Relaxed structures: Cr3C2

In Cr3C2, a fraction x of the Cr atoms was replaced by V. Every composition used one cell of 10 atoms with 6 of these sites, and the atoms and the lattice relaxed.

Cr3C2 (Cmcm), relaxed in r2SCAN (VASP):
{"group": "Cmcm", "cell": {"a": 2.815, "b": 9.197, "c": 6.852}, "sites": [["C", "4a", 0, 0, 0], ["C", "4c", 0, 0.2555, 0.25], ["Cr", "4c", 0, 0.0992, 0.75], ["Cr", "8f", 0, 0.3566, 0.5706]]}

VCr2C2 (Cmc21), relaxed in PBEsol (GPAW):
{"group": "Cmc2_1", "cell": {"a": 2.842, "b": 9.246, "c": 6.843}, "sites": [["C", "4a", 0, 0.0044, 0.0042], ["C", "4a", 0, 0.2589, 0.2476], ["Cr", "4a", 0, 0.0972, 0.7509], ["Cr", "4a", 0, 0.3571, 0.5669], ["V", "4a", 0, 0.3591, 0.9305]]}

V2CrC2 (Cmc21), relaxed in PBEsol (GPAW):
{"group": "Cmc2_1", "cell": {"a": 2.871, "b": 9.207, "c": 7.043}, "sites": [["C", "4a", 0, 0.0014, 0.0035], ["C", "4a", 0, 0.2549, 0.2411], ["Cr", "4a", 0, 0.3621, 0.5742], ["V", "4a", 0, 0.0935, 0.7521], ["V", "4a", 0, 0.3592, 0.929]]}

V5CrC4 (Cm), relaxed in PBEsol (GPAW):
{"group": "Cm", "cell": {"a": 9.267, "b": 2.892, "c": 7.055, "beta": 91.0}, "sites": [["C", "2a", 0.0006, 0, 0.5003], ["C", "2a", 0.0029, 0, 0.003], ["C", "2a", 0.2413, 0.5, 0.7401], ["C", "2a", 0.257, 0, 0.2526], ["Cr", "2a", 0.1384, 0.5, 0.0748], ["V", "2a", 0.0913, 0, 0.7525], ["V", "2a", 0.1402, 0.5, 0.4285], ["V", "2a", 0.3602, 0, 0.9293], ["V", "2a", 0.3605, 0, 0.5695], ["V", "2a", 0.4076, 0.5, 0.2493]]}

V3C2 (Cmcm), relaxed in PBEsol (GPAW):
{"group": "Cmcm", "cell": {"a": 2.91, "b": 9.326, "c": 7.072}, "sites": [["C", "4a", 0, 0, 0], ["C", "4c", 0, 0.2604, 0.25], ["V", "4c", 0, 0.0894, 0.75], ["V", "8f", 0, 0.36, 0.5707]]}
